Relaxed structures: CsHgBr3

A uniaxial stress strained CsHgBr3 along [111]. Positive strain is tensile. The atoms and the rest of the lattice relaxed, so that the only stress is the imposed one.

CsHgBr3 (Pm-3m), relaxed in WC (ABINIT):
{"group": "Pm-3m", "cell": {"a": 5.542}, "sites": [["Br", "3c", 0, 0.5, 0.5], ["Cs", "1a", 0, 0, 0], ["Hg", "1b", 0.5, 0.5, 0.5]]}

CsHgBr3 (Pm-3m), relaxed in LAK (VASP):
{"group": "Pm-3m", "cell": {"a": 5.678}, "sites": [["Br", "3c", 0, 0.5, 0.5], ["Cs", "1a", 0, 0, 0], ["Hg", "1b", 0.5, 0.5, 0.5]]}

CsHgBr3 (Pm-3m), -1% uniaxial strain along [111], relaxed in r2SCAN (VASP):
{"group": "R-3m", "cell": {"a": 7.962, "c": 9.619}, "sites": [["Br", "9e", 0, 0.5, 0], ["Cs", "3a", 0, 0, 0], ["Hg", "3b", 0, 0, 0.5]]}

CsHgBr3 (Pm-3m), -1% uniaxial strain along [111], relaxed in PBEsol (VASP):
{"group": "R-3m", "cell": {"a": 7.874, "c": 9.511}, "sites": [["Br", "9e", 0, 0.5, 0], ["Cs", "3a", 0, 0, 0], ["Hg", "3b", 0, 0, 0.5]]}

CsHgBr3 (Pm-3m), -2% uniaxial strain along [111], relaxed in r2SCAN (VASP):
{"group": "R-3m", "cell": {"a": 7.991, "c": 9.522}, "sites": [["Br", "9e", 0, 0.5, 0], ["Cs", "3a", 0, 0, 0], ["Hg", "3b", 0, 0, 0.5]]}

CsHgBr3 (Pm-3m), -2% uniaxial strain along [111], relaxed in PBEsol (VASP):
{"group": "R-3m", "cell": {"a": 7.904, "c": 9.415}, "sites": [["Br", "9e", 0, 0.5, 0], ["Cs", "3a", 0, 0, 0], ["Hg", "3b", 0, 0, 0.5]]}

CsHgBr3 (Pm-3m), -3% uniaxial strain along [111], relaxed in r2SCAN (VASP):
{"group": "R-3m", "cell": {"a": 8.02, "c": 9.424}, "sites": [["Br", "9e", 0, 0.5, 0], ["Cs", "3a", 0, 0, 0], ["Hg", "3b", 0, 0, 0.5]]}

CsHgBr3 (Pm-3m), -3% uniaxial strain along [111], relaxed in PBEsol (VASP):
{"group": "R-3m", "cell": {"a": 7.935, "c": 9.319}, "sites": [["Br", "9e", 0, 0.5, 0], ["Cs", "3a", 0, 0, 0], ["Hg", "3b", 0, 0, 0.5]]}

CsHgBr3 (Pm-3m), -3% uniaxial strain along [111], relaxed in WC (ABINIT):
{"group": "R-3m", "cell": {"a": 7.929, "c": 9.312}, "sites": [["Br", "9e", 0, 0.5, 0], ["Cs", "3a", 0, 0, 0], ["Hg", "3b", 0, 0, 0.5]]}

CsHgBr3 (Pm-3m), -3% uniaxial strain along [111], relaxed in LAK (VASP):
{"group": "R-3m", "cell": {"a": 8.121, "c": 9.54}, "sites": [["Br", "9e", 0, 0.5, 0], ["Cs", "3a", 0, 0, 0], ["Hg", "3b", 0, 0, 0.5]]}

CsHgBr3 (Pm-3m), -3% uniaxial strain along [111], other dimensions held, relaxed in r2SCAN (VASP):
{"group": "R-3m", "cell": {"a": 7.933, "c": 9.424}, "sites": [["Br", "9e", 0, 0.5, 0], ["Cs", "3a", 0, 0, 0], ["Hg", "3b", 0, 0, 0.5]]}

CsHgBr3 (Pm-3m), -3% uniaxial strain along [111], other dimensions held, relaxed in PBEsol (VASP):
{"group": "R-3m", "cell": {"a": 7.844, "c": 9.319}, "sites": [["Br", "9e", 0, 0.5, 0], ["Cs", "3a", 0, 0, 0], ["Hg", "3b", 0, 0, 0.5]]}
